Relaxed structures from a DFT study of N on Se's site in GeAsSe (Pnna)

They can include metastable forms and reference structures, such as a clean host or a free molecule. Learned potentials proposed many of the starting structures, and made any amorphous part.

A periodic cell (As16Ge16NSe15, charge -1), relaxed in r2SCAN+rVV10:
48
Lattice="10.1717 0 0 0 10.1885 0 0 0 11.9088" pbc="T T T"
Se 0.302 8.649 1.264
Se 5.472 8.567 1.309
Se 7.276 1.536 1.363
Se 2.184 1.632 1.362
As 4.695 4.2 1.603
As 9.808 4.177 1.607
As 2.944 5.902 1.572
As 8.095 5.914 1.565
Ge 6.411 10.1 2.849
Ge 1.254 10.17 2.77
Ge 4.028 7.604 2.94
Ge 8.693 2.514 3.009
Ge 3.558 2.582 3.066
Ge 9.354 7.462 3.082
Ge 6.397 5.097 3.153
Ge 1.175 5.268 3.263
N 0.435 6.668 4.141
As 4.649 0.799 4.418
As 9.779 0.822 4.423
As 2.886 9.235 4.371
As 8.107 9.175 4.434
Se 5.462 6.697 4.627
Se 7.268 3.491 4.657
Se 2.161 3.616 4.706
Se 2.814 6.654 7.203
Se 8.019 6.684 7.229
Se 4.703 3.499 7.256
Se 9.796 3.508 7.273
As 2.152 0.915 7.498
As 7.252 0.93 7.491
As 0.41 9.336 7.48
As 5.508 9.353 7.465
Ge 3.783 5.12 8.711
Ge 8.885 5.104 8.756
Ge 6.122 2.575 8.938
Ge 1.484 7.652 8.909
Ge 6.594 7.66 8.877
Ge 1.045 2.569 8.95
Ge 3.822 0.008 9.083
Ge 8.906 0.018 9.094
As 5.451 6.017 10.304
As 2.129 4.271 10.362
As 7.184 4.277 10.365
As 0.376 5.995 10.351
Se 4.702 1.606 10.591
Se 9.786 1.614 10.601
Se 2.924 8.592 10.563
Se 7.986 8.607 10.569

A periodic cell (As16Ge16NSe15, charge +1), relaxed in r2SCAN+rVV10:
48
Lattice="10.1717 0 0 0 10.1885 0 0 0 11.9088" pbc="T T T"
Se 2.072 1.493 1.446
Se 7.342 1.533 1.375
As 3.118 5.955 1.371
Se 5.484 8.663 1.356
As 4.663 4.072 1.548
As 9.746 4.17 1.457
As 7.948 5.843 1.459
Se 0.661 8.21 1.765
Ge 1.249 5.321 2.838
Ge 6.33 0.049 2.891
Ge 8.747 2.534 3.015
Ge 4.085 7.622 2.963
Ge 3.42 2.621 3.082
Ge 6.315 4.983 3.13
Ge 8.862 7.455 3.07
Ge 1.332 10.154 3.075
N 0.549 7.042 3.345
As 9.738 0.852 4.534
As 4.633 0.954 4.507
As 7.988 9.275 4.537
Se 2.01 3.882 4.592
Se 5.47 6.611 4.618
As 3.044 9.242 4.557
Se 7.338 3.522 4.667
Se 7.988 6.667 7.249
Se 4.665 3.503 7.272
Se 9.796 3.506 7.292
Se 2.839 6.682 7.252
As 2.146 0.918 7.528
As 7.204 0.891 7.503
As 0.409 9.336 7.496
As 5.462 9.306 7.517
Ge 3.764 5.109 8.748
Ge 8.87 5.093 8.765
Ge 6.088 2.556 8.938
Ge 6.591 7.646 8.918
Ge 1.469 7.658 8.935
Ge 1.029 2.562 8.976
Ge 3.796 0.005 9.128
Ge 8.889 0.009 9.086
As 5.46 5.987 10.317
As 7.184 4.238 10.363
As 2.099 4.268 10.387
As 0.356 5.992 10.35
Se 4.705 1.589 10.621
Se 9.76 1.595 10.606
Se 2.868 8.608 10.613
Se 8.002 8.605 10.584

A periodic cell (As16Ge16NSe15, atomic moments summing to 0.7 μB), relaxed in r2SCAN+rVV10:
48
Lattice="10.1717 0 0 0 10.1885 0 0 0 11.9088" pbc="T T T"
Se 7.285 1.503 1.327
Se 0.467 8.551 1.338
Se 5.458 8.552 1.308
Se 2.165 1.63 1.37
As 8.071 5.906 1.54
As 9.784 4.148 1.564
As 4.665 4.22 1.598
As 2.926 5.945 1.569
Ge 1.286 0.002 2.832
Ge 6.398 10.1 2.826
Ge 8.672 2.492 2.987
Ge 9.28 7.483 3.015
Ge 4.028 7.629 2.973
Ge 3.558 2.585 3.055
Ge 6.371 5.101 3.148
Ge 1.167 5.184 3.181
N 0.481 6.682 3.993
As 4.689 0.845 4.432
As 9.757 0.816 4.429
As 8.085 9.17 4.431
As 2.938 9.287 4.421
Se 7.271 3.497 4.631
Se 5.463 6.696 4.639
Se 2.15 3.634 4.7
Se 2.821 6.667 7.206
Se 4.708 3.498 7.261
Se 9.793 3.51 7.288
Se 8.011 6.688 7.254
As 2.151 0.916 7.513
As 7.251 0.924 7.507
As 0.404 9.343 7.488
As 5.507 9.345 7.489
Ge 3.779 5.118 8.707
Ge 8.879 5.104 8.77
Ge 6.119 2.57 8.948
Ge 1.483 7.657 8.907
Ge 6.591 7.664 8.905
Ge 1.047 2.57 8.962
Ge 3.823 0.016 9.096
Ge 8.907 0.021 9.108
As 0.381 5.998 10.347
As 5.441 6.011 10.307
As 2.131 4.273 10.364
As 7.178 4.274 10.371
Se 4.7 1.61 10.604
Se 9.793 1.614 10.616
Se 2.922 8.589 10.564
Se 7.991 8.612 10.586

A periodic cell (As16Ge16NSe15, charge -1), relaxed in r2SCAN+rVV10:
48
Lattice="10.1717 0 0 0 10.1885 0 0 0 11.9088" pbc="T T T"
Se 0.259 8.704 1.195
Se 5.493 8.585 1.286
Se 7.269 1.567 1.384
Se 2.194 1.653 1.356
As 2.992 5.869 1.523
As 8.121 5.914 1.538
As 4.745 4.172 1.599
As 9.824 4.168 1.587
Ge 1.251 10.172 2.73
Ge 4.047 7.59 2.888
Ge 6.422 10.101 2.851
Ge 8.717 2.52 3.018
Ge 9.379 7.479 3.027
Ge 3.575 2.578 3.067
Ge 6.436 5.098 3.143
Ge 1.21 5.277 3.209
N 0.518 6.725 4.047
As 2.877 9.202 4.318
As 4.64 0.772 4.413
As 9.804 0.819 4.415
As 8.131 9.171 4.418
Se 5.481 6.708 4.59
Se 7.319 3.522 4.671
Se 2.186 3.65 4.692
Se 4.713 3.503 7.236
Se 2.814 6.65 7.191
Se 8.03 6.684 7.219
Se 9.803 3.513 7.266
As 5.515 9.358 7.44
As 2.15 0.915 7.489
As 7.262 0.933 7.476
As 0.414 9.332 7.478
Ge 3.786 5.114 8.696
Ge 8.893 5.109 8.752
Ge 1.044 2.569 8.945
Ge 6.135 2.583 8.919
Ge 1.494 7.65 8.904
Ge 6.595 7.666 8.857
Ge 3.833 0.014 9.063
Ge 8.908 0.018 9.086
As 5.455 6.021 10.282
As 2.13 4.274 10.351
As 7.188 4.282 10.357
As 0.38 6.001 10.351
Se 2.939 8.6 10.547
Se 4.716 1.612 10.57
Se 9.787 1.612 10.596
Se 7.982 8.606 10.556

A periodic cell (As16Ge16NSe15, charge -1), relaxed in r2SCAN+rVV10:
48
Lattice="10.1717 0 0 0 10.1885 0 0 0 11.9088" pbc="T T T"
Se 0.336 8.633 1.247
Se 5.497 8.577 1.322
Se 2.196 1.636 1.375
Se 7.262 1.575 1.399
As 4.704 4.219 1.629
As 9.821 4.196 1.629
As 2.954 5.921 1.572
As 8.108 5.927 1.594
Ge 1.27 10.159 2.767
Ge 4.047 7.61 2.945
Ge 6.411 10.119 2.871
Ge 8.703 2.536 3.035
Ge 3.564 2.591 3.084
Ge 9.37 7.476 3.099
Ge 6.411 5.11 3.179
Ge 1.195 5.291 3.276
N 0.506 6.741 4.138
As 4.66 0.823 4.447
As 9.799 0.833 4.424
As 2.904 9.239 4.375
As 8.114 9.195 4.446
Se 5.468 6.708 4.649
Se 7.278 3.508 4.687
Se 2.176 3.639 4.726
Se 2.816 6.67 7.221
Se 8.022 6.664 7.228
Se 4.71 3.499 7.266
Se 9.822 3.525 7.275
As 2.17 0.93 7.507
As 7.251 0.942 7.497
As 0.423 9.356 7.491
As 5.501 9.37 7.471
Ge 3.782 5.12 8.714
Ge 8.897 5.104 8.767
Ge 1.482 7.666 8.925
Ge 6.599 7.669 8.861
Ge 1.047 2.575 8.962
Ge 6.124 2.58 8.955
Ge 3.827 0.022 9.103
Ge 8.908 0.032 9.096
As 5.461 6.026 10.289
As 2.125 4.284 10.368
As 7.189 4.285 10.373
As 0.375 6.01 10.37
Se 4.695 1.627 10.61
Se 9.76 1.645 10.603
Se 2.928 8.601 10.576
Se 8 8.597 10.552

A periodic cell (As32Ge32NSe31, charge -1), relaxed in r2SCAN+rVV10:
96
Lattice="10.1717 10.1885 0 10.1717 -10.1885 0 10.1717 0 -11.9088" pbc="T T T"
Se 15.63 -1.613 -10.578
Se 25.813 -1.62 -10.602
Se 20.627 -1.545 -10.646
Se 17.452 1.528 -10.555
Se 12.36 1.587 -10.551
Se 22.525 1.6 -10.597
Se 27.617 1.567 -10.578
Se 20.72 8.578 -10.591
As 14.886 -5.989 -10.332
As 19.976 -5.976 -10.332
As 13.132 -4.252 -10.345
As 23.263 -4.257 -10.341
As 18.252 -4.231 -10.334
As 14.84 4.205 -10.332
As 19.957 4.18 -10.326
As 18.214 5.928 -10.346
Ge 21.596 -0.027 -9.158
Ge 16.592 -0.082 -9.05
Ge 11.453 -0.02 -9.09
Ge 26.697 -0.024 -9.103
Ge 24.371 -2.582 -8.962
Ge 18.867 -7.64 -8.933
Ge 14.22 -2.569 -8.917
Ge 18.851 2.507 -8.901
Ge 23.939 2.527 -8.923
Ge 13.722 2.587 -8.86
Ge 19.298 7.623 -8.931
Ge 16.575 -5.094 -8.756
Ge 19.523 -2.715 -8.802
Ge 16.521 5.082 -8.747
Ge 21.626 5.08 -8.74
Ge 21.512 -4.906 -8.649
N 20.784 -3.506 -7.76
As 23.249 -0.926 -7.551
As 18.302 -0.981 -7.46
As 8.032 -0.891 -7.498
As 13.132 -0.886 -7.488
As 19.975 0.837 -7.497
As 25 0.823 -7.508
As 9.771 0.862 -7.508
As 14.873 0.868 -7.489
Se 17.435 -6.712 -7.265
Se 10.543 -3.506 -7.259
Se 15.637 -3.519 -7.256
Se 17.437 3.494 -7.257
Se 22.541 3.497 -7.253
Se 15.632 6.701 -7.275
Se 12.325 3.613 -7.221
Se 18.202 -3.509 -4.669
Se 14.867 3.484 -4.66
Se 13 6.653 -4.687
Se 14.88 -6.694 -4.643
Se 7.98 -3.507 -4.642
Se 13.058 -3.509 -4.642
Se 9.793 3.484 -4.646
Se 19.965 3.499 -4.639
As 5.471 -0.871 -4.405
As 10.56 -0.877 -4.396
As 15.662 -0.87 -4.43
As 20.736 -0.874 -4.418
As 7.219 0.875 -4.402
As 12.305 0.871 -4.406
As 17.402 0.884 -4.426
As 22.477 0.876 -4.401
Ge 13.971 -5.097 -3.156
Ge 8.892 5.083 -3.162
Ge 13.96 5.099 -3.193
Ge 8.886 -5.095 -3.148
Ge 11.212 -7.634 -2.971
Ge 6.571 -2.541 -2.983
Ge 11.659 -2.546 -2.968
Ge 16.768 -2.549 -3.022
Ge 11.211 2.547 -2.976
Ge 6.122 2.55 -2.972
Ge 16.298 2.556 -2.992
Ge 11.65 7.638 -2.995
Ge 3.806 0.006 -2.797
Ge 8.892 0.004 -2.793
Ge 13.993 -0.004 -2.815
Ge 19.071 0.012 -2.816
As 15.651 -4.198 -1.581
As 7.213 4.235 -1.552
As 12.311 4.229 -1.56
As 10.558 5.967 -1.563
As 15.623 5.977 -1.579
As 12.302 -5.956 -1.539
As 10.552 -4.213 -1.544
As 17.374 4.234 -1.548
Se 9.788 -8.584 -1.312
Se 2.898 -1.6 -1.328
Se 7.975 -1.589 -1.312
Se 13.081 -1.583 -1.32
Se 18.156 -1.586 -1.341
Se 4.708 1.6 -1.303
Se 9.799 1.599 -1.304
Se 14.89 1.596 -1.325

A periodic cell (As32Ge32NSe31, charge +1), relaxed in r2SCAN+rVV10:
96
Lattice="10.1717 10.1885 0 10.1717 -10.1885 0 10.1717 0 -11.9088" pbc="T T T"
Se 15.596 -1.567 -10.552
Se 25.862 -1.572 -10.593
Se 22.499 1.438 -10.56
Se 27.637 1.592 -10.582
Se 20.722 8.582 -10.57
As 19.906 -5.99 -10.473
As 23.492 -4.221 -10.536
Se 17.518 1.489 -10.545
Se 12.314 1.642 -10.52
As 18.108 -4.302 -10.436
As 24.967 4.171 -10.377
As 13.09 -4.228 -10.326
As 14.925 4.13 -10.328
As 19.974 4.173 -10.329
As 18.244 5.934 -10.342
Se 20.992 -1.976 -10.172
Ge 21.61 -4.858 -9.084
Ge 11.446 -0.012 -9.076
Ge 26.756 0.002 -9.085
Ge 24.463 -2.568 -8.95
Ge 16.475 0.015 -9.03
Ge 18.9 -7.638 -8.937
Ge 14.196 -2.551 -8.897
Ge 21.702 -0.019 -8.895
Ge 18.881 2.513 -8.884
Ge 23.904 2.499 -8.928
Ge 19.312 7.627 -8.898
Ge 16.462 -5.164 -8.774
Ge 19.059 -2.723 -8.828
Ge 13.641 2.671 -8.829
Ge 16.575 5.064 -8.739
Ge 21.606 5.085 -8.715
N 20.923 -3.12 -8.569
As 8.069 -0.862 -7.467
As 13.097 -0.879 -7.454
As 9.803 0.892 -7.478
As 25.084 0.892 -7.489
As 18.177 -0.908 -7.39
As 23.423 -0.922 -7.404
As 19.943 0.834 -7.412
As 14.777 0.939 -7.432
Se 17.502 -6.651 -7.272
Se 15.638 -3.531 -7.27
Se 22.517 3.469 -7.252
Se 12.217 3.921 -7.32
Se 15.667 6.662 -7.263
Se 10.539 -3.515 -7.218
Se 17.449 3.466 -7.238
Se 14.845 3.51 -4.657
Se 14.885 -6.697 -4.634
Se 7.982 -3.494 -4.618
Se 13.073 -3.502 -4.636
Se 18.185 -3.522 -4.646
Se 9.783 3.485 -4.611
Se 19.968 3.5 -4.636
Se 13.016 6.696 -4.64
As 5.476 -0.871 -4.362
As 10.547 -0.869 -4.385
As 15.625 -0.885 -4.397
As 20.736 -0.871 -4.389
As 7.217 0.879 -4.377
As 12.289 0.881 -4.391
As 17.368 0.864 -4.411
As 22.485 0.868 -4.383
Ge 13.984 -5.094 -3.153
Ge 13.949 5.111 -3.166
Ge 8.886 -5.098 -3.147
Ge 8.89 5.088 -3.127
Ge 11.215 -7.636 -2.971
Ge 11.655 -2.546 -2.979
Ge 16.764 -2.544 -2.996
Ge 6.12 2.556 -2.952
Ge 16.269 2.557 -2.998
Ge 6.585 -2.535 -2.947
Ge 11.21 2.552 -2.947
Ge 11.649 7.658 -2.946
Ge 3.809 0.012 -2.765
Ge 8.891 0.014 -2.774
Ge 13.962 0.007 -2.79
Ge 19.061 0.019 -2.808
As 10.562 -4.218 -1.555
As 15.655 -4.197 -1.566
As 17.364 4.227 -1.559
As 15.623 5.983 -1.561
As 12.311 -5.959 -1.544
As 7.213 4.233 -1.525
As 12.303 4.237 -1.533
As 10.552 5.979 -1.527
Se 9.784 -8.576 -1.315
Se 2.893 -1.578 -1.284
Se 7.995 -1.575 -1.276
Se 13.046 -1.581 -1.302
Se 18.16 -1.579 -1.328
Se 4.706 1.615 -1.28
Se 9.8 1.597 -1.274
Se 14.88 1.602 -1.312

A periodic cell (As32Ge32NSe31, atomic moments summing to 0.7 μB), relaxed in r2SCAN+rVV10:
96
Lattice="10.1717 10.1885 0 10.1717 -10.1885 0 10.1717 0 -11.9088" pbc="T T T"
Se 15.623 -1.608 -10.578
Se 20.76 -1.625 -10.572
Se 25.803 -1.61 -10.597
Se 17.466 1.518 -10.553
Se 22.534 1.582 -10.577
Se 27.608 1.565 -10.585
Se 20.727 8.584 -10.59
Se 12.35 1.607 -10.54
As 19.95 -6.011 -10.381
As 18.22 -4.248 -10.368
As 23.285 -4.225 -10.352
As 14.876 -5.987 -10.337
As 13.123 -4.246 -10.346
As 14.849 4.215 -10.31
As 19.959 4.186 -10.317
As 18.218 5.937 -10.338
Ge 16.569 -0.07 -9.055
Ge 11.448 -0.015 -9.085
Ge 21.632 -0.005 -9.087
Ge 26.706 -0.025 -9.098
Ge 18.858 -7.66 -8.935
Ge 19.43 -2.689 -8.882
Ge 14.213 -2.567 -8.916
Ge 24.39 -2.558 -8.929
Ge 18.857 2.508 -8.899
Ge 23.947 2.535 -8.91
Ge 13.717 2.594 -8.857
Ge 19.31 7.628 -8.925
Ge 16.555 -5.097 -8.755
Ge 21.529 -4.99 -8.765
Ge 16.538 5.087 -8.732
Ge 21.63 5.083 -8.732
N 20.844 -3.478 -7.93
As 18.288 -0.981 -7.461
As 8.037 -0.891 -7.49
As 13.129 -0.883 -7.488
As 23.297 -0.892 -7.496
As 19.965 0.833 -7.476
As 9.772 0.863 -7.495
As 14.86 0.878 -7.479
As 25.037 0.852 -7.486
Se 17.467 -6.684 -7.263
Se 10.549 -3.505 -7.253
Se 15.647 -3.506 -7.261
Se 17.439 3.482 -7.254
Se 15.643 6.702 -7.258
Se 22.539 3.492 -7.246
Se 12.305 3.655 -7.222
Se 13.069 -3.503 -4.651
Se 14.865 3.498 -4.66
Se 13.003 6.674 -4.675
Se 14.886 -6.694 -4.645
Se 7.992 -3.496 -4.641
Se 18.186 -3.515 -4.647
Se 9.781 3.481 -4.627
Se 19.967 3.497 -4.646
As 5.476 -0.864 -4.391
As 10.56 -0.867 -4.398
As 15.656 -0.869 -4.417
As 20.74 -0.866 -4.397
As 7.22 0.883 -4.396
As 12.306 0.878 -4.406
As 17.394 0.882 -4.414
As 22.48 0.882 -4.392
Ge 8.889 -5.095 -3.157
Ge 13.973 -5.096 -3.166
Ge 13.956 5.109 -3.189
Ge 8.889 5.084 -3.14
Ge 11.205 -7.633 -2.969
Ge 6.578 -2.539 -2.98
Ge 11.664 -2.541 -2.985
Ge 16.759 -2.54 -3.002
Ge 11.217 2.55 -2.967
Ge 6.123 2.558 -2.966
Ge 16.286 2.558 -2.99
Ge 11.654 7.646 -2.975
Ge 3.809 0.013 -2.786
Ge 8.896 0.012 -2.791
Ge 13.988 0.006 -2.809
Ge 19.069 0.019 -2.803
As 12.303 -5.952 -1.551
As 10.556 -4.205 -1.559
As 15.642 -4.201 -1.577
As 12.312 4.235 -1.554
As 17.374 4.238 -1.561
As 15.623 5.984 -1.578
As 7.211 4.235 -1.535
As 10.557 5.973 -1.548
Se 9.789 -8.58 -1.3
Se 2.905 -1.593 -1.314
Se 7.984 -1.583 -1.311
Se 13.078 -1.584 -1.323
Se 18.159 -1.584 -1.331
Se 4.715 1.605 -1.294
Se 9.813 1.593 -1.292
Se 14.887 1.598 -1.314

A periodic cell (As16Ge16NSe15, charge -1), relaxed in r2SCAN+rVV10:
48
Lattice="10.1717 0 0 0 10.1885 0 0 0 11.9088" pbc="T T T"
Se 7.252 1.487 1.325
Se 0.368 8.553 1.324
Se 5.393 8.555 1.317
Se 2.171 1.588 1.378
As 8.074 5.887 1.537
As 4.624 4.214 1.612
As 9.791 4.15 1.591
As 2.865 5.912 1.634
Ge 1.25 10.142 2.81
Ge 6.378 10.079 2.831
Ge 8.657 2.482 2.971
Ge 3.995 7.593 2.991
Ge 3.529 2.573 3.074
Ge 6.367 5.085 3.13
Ge 9.313 7.415 3.099
Ge 1.104 5.222 3.317
N 0.278 6.547 4.234
As 4.659 0.815 4.427
As 9.728 0.794 4.409
As 8.063 9.142 4.415
As 2.897 9.253 4.423
Se 7.228 3.456 4.618
Se 5.465 6.674 4.64
Se 2.113 3.561 4.727
Se 4.698 3.462 7.237
Se 2.811 6.615 7.186
Se 8.056 6.661 7.218
Se 9.803 3.468 7.275
As 5.522 9.323 7.443
As 2.15 0.889 7.495
As 7.264 0.904 7.474
As 0.407 9.311 7.474
Ge 3.778 5.08 8.694
Ge 8.896 5.073 8.75
Ge 6.126 2.545 8.914
Ge 1.483 7.617 8.891
Ge 6.607 7.627 8.852
Ge 1.049 2.538 8.959
Ge 3.832 10.161 9.061
Ge 8.906 10.181 9.092
As 7.184 4.246 10.346
As 0.379 5.968 10.349
As 5.452 5.986 10.273
As 2.133 4.245 10.365
Se 2.931 8.556 10.539
Se 4.713 1.569 10.569
Se 9.788 1.58 10.608
Se 7.977 8.579 10.559

A periodic cell (As16Ge16NSe15, charge +1), relaxed in HSE06:
48
Lattice="10.1717 0 0 0 10.1885 0 0 0 11.9088" pbc="T T T"
Se 7.319 1.549 1.393
As 3.124 5.95 1.388
Se 5.512 8.647 1.359
Se 2.066 1.509 1.458
As 9.743 4.164 1.482
As 7.957 5.836 1.487
As 4.667 4.074 1.569
Se 0.673 8.188 1.773
Ge 1.253 5.316 2.848
Ge 6.332 0.039 2.889
Ge 8.741 2.519 3.023
Ge 4.112 7.614 2.955
Ge 3.417 2.618 3.086
Ge 6.321 4.978 3.143
Ge 8.885 7.449 3.071
Ge 1.336 10.144 3.055
N 0.559 7.042 3.337
As 9.749 0.832 4.519
As 4.627 0.937 4.486
As 3.051 9.231 4.522
As 8.001 9.272 4.509
Se 2.004 3.868 4.582
Se 5.493 6.622 4.61
Se 7.32 3.49 4.657
Se 4.658 3.497 7.284
Se 9.781 3.5 7.303
Se 2.842 6.694 7.265
Se 7.996 6.686 7.267
As 2.135 0.915 7.547
As 7.198 0.89 7.527
As 5.461 9.326 7.534
As 0.399 9.35 7.516
Ge 3.765 5.116 8.741
Ge 8.866 5.097 8.76
Ge 6.077 2.56 8.942
Ge 1.467 7.664 8.931
Ge 6.588 7.655 8.914
Ge 1.017 2.569 8.975
Ge 3.791 0.014 9.132
Ge 8.886 0.021 9.099
As 7.165 4.258 10.338
As 0.355 5.994 10.334
As 5.452 6.001 10.303
As 2.096 4.28 10.364
Se 4.686 1.608 10.611
Se 9.755 1.61 10.602
Se 2.88 8.597 10.591
Se 8.01 8.594 10.565

A periodic cell (As16Ge16NSe15, net moment 1 μB), relaxed in HSE06:
48
Lattice="10.1717 0 0 0 10.1885 0 0 0 11.9088" pbc="T T T"
Se 5.471 8.551 1.318
Se 7.27 1.512 1.356
Se 2.152 1.629 1.392
Se 0.483 8.527 1.356
As 9.779 4.138 1.58
As 4.678 4.206 1.616
As 2.95 5.929 1.591
As 8.075 5.89 1.56
Ge 6.398 10.095 2.832
Ge 1.291 10.178 2.834
Ge 8.665 2.488 3.002
Ge 9.28 7.477 3.004
Ge 4.055 7.62 2.973
Ge 3.546 2.585 3.059
Ge 6.377 5.088 3.161
Ge 1.181 5.173 3.16
N 0.49 6.68 3.962
As 4.689 0.845 4.413
As 9.763 0.809 4.418
As 8.102 9.172 4.406
As 2.96 9.286 4.395
Se 7.258 3.479 4.636
Se 5.478 6.692 4.634
Se 2.131 3.63 4.684
Se 2.836 6.681 7.224
Se 4.694 3.5 7.27
Se 9.777 3.504 7.298
Se 8.018 6.705 7.266
As 2.139 0.919 7.533
As 7.236 0.928 7.53
As 0.402 9.356 7.508
As 5.502 9.361 7.505
Ge 3.777 5.123 8.707
Ge 8.876 5.11 8.761
Ge 6.099 2.579 8.948
Ge 1.487 7.664 8.904
Ge 6.597 7.676 8.901
Ge 1.028 2.576 8.962
Ge 3.817 0.024 9.1
Ge 8.901 0.03 9.11
As 2.117 4.286 10.339
As 7.168 4.286 10.344
As 0.377 6.004 10.327
As 5.446 6.02 10.284
Se 2.936 8.581 10.545
Se 4.688 1.621 10.595
Se 9.78 1.621 10.606
Se 8.008 8.605 10.568

A periodic cell (As16Ge16NSe15, charge -1), relaxed in HSE06:
48
Lattice="10.1717 0 0 0 10.1885 0 0 0 11.9088" pbc="T T T"
Se 0.315 8.634 1.268
Se 5.486 8.557 1.319
Se 7.263 1.536 1.384
Se 2.172 1.633 1.379
As 4.692 4.194 1.626
As 9.811 4.172 1.628
As 2.949 5.889 1.596
As 8.111 5.908 1.592
Ge 1.258 10.158 2.764
Ge 4.046 7.595 2.938
Ge 6.411 10.091 2.851
Ge 8.686 2.508 3.013
Ge 3.548 2.575 3.07
Ge 9.375 7.456 3.081
Ge 6.401 5.089 3.156
Ge 1.176 5.265 3.267
N 0.448 6.668 4.127
As 2.907 9.238 4.345
As 4.653 0.796 4.403
As 9.78 0.807 4.402
As 8.118 9.172 4.41
Se 7.257 3.475 4.646
Se 5.475 6.695 4.616
Se 2.15 3.606 4.695
Se 2.827 6.668 7.218
Se 8.031 6.702 7.246
Se 4.687 3.496 7.266
Se 9.785 3.505 7.283
As 2.142 0.917 7.521
As 7.241 0.931 7.511
As 0.407 9.351 7.499
As 5.507 9.365 7.48
Ge 3.776 5.12 8.709
Ge 8.882 5.108 8.751
Ge 6.105 2.58 8.937
Ge 1.489 7.66 8.905
Ge 6.601 7.672 8.875
Ge 1.026 2.574 8.952
Ge 3.821 0.018 9.085
Ge 8.901 0.028 9.098
As 2.114 4.281 10.343
As 7.173 4.286 10.34
As 0.374 6.002 10.331
As 5.452 6.022 10.278
Se 2.939 8.587 10.542
Se 4.689 1.619 10.582
Se 9.771 1.626 10.596
Se 8 8.602 10.553

A periodic cell (As16Ge16NSe15, charge +1), relaxed in DD-RSH-CAM:
48
Lattice="10.1717 0 0 0 10.1885 0 0 0 11.9088" pbc="T T T"
Se 7.319 1.551 1.394
As 3.126 5.95 1.38
Se 5.515 8.648 1.357
Se 2.06 1.507 1.459
As 9.745 4.162 1.476
As 7.958 5.837 1.481
As 4.668 4.071 1.563
Se 0.677 8.184 1.772
Ge 1.252 5.322 2.845
Ge 6.333 0.039 2.89
Ge 8.742 2.519 3.025
Ge 4.114 7.614 2.954
Ge 3.413 2.619 3.086
Ge 6.321 4.977 3.143
Ge 8.889 7.448 3.07
Ge 1.335 10.139 3.055
N 0.557 7.042 3.334
As 9.75 0.832 4.527
As 4.626 0.94 4.492
As 3.052 9.229 4.528
As 8.002 9.268 4.516
Se 2.001 3.873 4.581
Se 5.495 6.622 4.611
Se 7.32 3.491 4.659
Se 4.657 3.497 7.283
Se 9.78 3.5 7.301
Se 2.842 6.694 7.263
Se 7.995 6.685 7.265
As 2.135 0.917 7.541
As 7.199 0.891 7.522
As 0.398 9.35 7.509
As 5.459 9.326 7.526
Ge 3.764 5.116 8.741
Ge 8.865 5.097 8.761
Ge 6.075 2.56 8.943
Ge 1.468 7.665 8.93
Ge 6.589 7.656 8.913
Ge 1.015 2.57 8.976
Ge 3.791 0.014 9.132
Ge 8.886 0.022 9.099
As 7.165 4.258 10.346
As 0.354 5.996 10.339
As 5.45 6.004 10.309
As 2.096 4.28 10.371
Se 4.685 1.608 10.613
Se 9.754 1.61 10.605
Se 2.882 8.596 10.592
Se 8.011 8.593 10.565

A periodic cell (As16Ge16NSe15, net moment 1 μB), relaxed in DD-RSH-CAM:
48
Lattice="10.1717 0 0 0 10.1885 0 0 0 11.9088" pbc="T T T"
Se 5.475 8.552 1.317
Se 7.268 1.514 1.358
Se 2.15 1.63 1.393
Se 0.482 8.527 1.354
As 9.78 4.135 1.576
As 4.678 4.203 1.612
As 2.952 5.933 1.579
As 8.074 5.89 1.559
Ge 6.399 10.095 2.834
Ge 1.291 10.176 2.834
Ge 8.663 2.487 3.004
Ge 9.282 7.479 2.997
Ge 4.057 7.621 2.971
Ge 3.545 2.584 3.062
Ge 1.189 5.173 3.15
Ge 6.374 5.086 3.164
N 0.489 6.676 3.955
As 4.691 0.846 4.425
As 9.764 0.808 4.425
As 8.102 9.167 4.413
As 2.961 9.285 4.402
Se 7.258 3.479 4.641
Se 5.477 6.692 4.636
Se 2.124 3.631 4.684
Se 2.837 6.681 7.223
Se 4.693 3.501 7.269
Se 9.774 3.504 7.297
Se 8.016 6.704 7.265
As 2.14 0.92 7.527
As 7.236 0.929 7.524
As 0.402 9.356 7.501
As 5.5 9.361 7.495
Ge 3.777 5.123 8.709
Ge 8.875 5.11 8.762
Ge 6.098 2.579 8.949
Ge 1.488 7.664 8.904
Ge 6.597 7.68 8.899
Ge 1.026 2.577 8.962
Ge 3.818 0.025 9.099
Ge 8.902 0.03 9.109
As 2.117 4.285 10.347
As 0.376 6.006 10.332
As 5.446 6.022 10.289
As 7.169 4.285 10.352
Se 2.939 8.581 10.545
Se 4.687 1.621 10.597
Se 9.78 1.621 10.608
Se 8.01 8.603 10.568

A periodic cell (As16Ge16NSe15, charge -1), relaxed in DD-RSH-CAM:
48
Lattice="10.1717 0 0 0 10.1885 0 0 0 11.9088" pbc="T T T"
Se 0.316 8.634 1.267
Se 5.487 8.557 1.317
Se 7.261 1.536 1.383
Se 2.17 1.633 1.378
As 4.693 4.192 1.621
As 9.813 4.17 1.623
As 2.948 5.89 1.589
As 8.112 5.91 1.586
Ge 1.258 10.157 2.764
Ge 4.048 7.594 2.937
Ge 6.411 10.09 2.851
Ge 8.685 2.508 3.013
Ge 3.546 2.576 3.071
Ge 9.381 7.453 3.08
Ge 6.402 5.09 3.156
Ge 1.176 5.268 3.265
N 0.45 6.668 4.127
As 4.653 0.796 4.41
As 9.78 0.807 4.409
As 2.906 9.236 4.351
As 8.119 9.168 4.414
Se 7.257 3.476 4.648
Se 5.476 6.695 4.618
Se 2.148 3.61 4.695
Se 2.828 6.667 7.217
Se 8.03 6.701 7.245
Se 4.686 3.497 7.264
Se 9.784 3.505 7.282
As 2.142 0.919 7.515
As 7.241 0.933 7.505
As 0.406 9.351 7.492
As 5.506 9.364 7.473
Ge 3.776 5.12 8.71
Ge 8.881 5.108 8.751
Ge 6.103 2.581 8.938
Ge 1.49 7.66 8.904
Ge 6.602 7.672 8.875
Ge 1.024 2.575 8.953
Ge 3.822 0.018 9.085
Ge 8.901 0.029 9.098
As 7.173 4.285 10.347
As 0.373 6.004 10.336
As 5.451 6.024 10.284
As 2.113 4.281 10.35
Se 2.941 8.586 10.542
Se 4.688 1.62 10.584
Se 9.769 1.626 10.597
Se 8.002 8.601 10.553
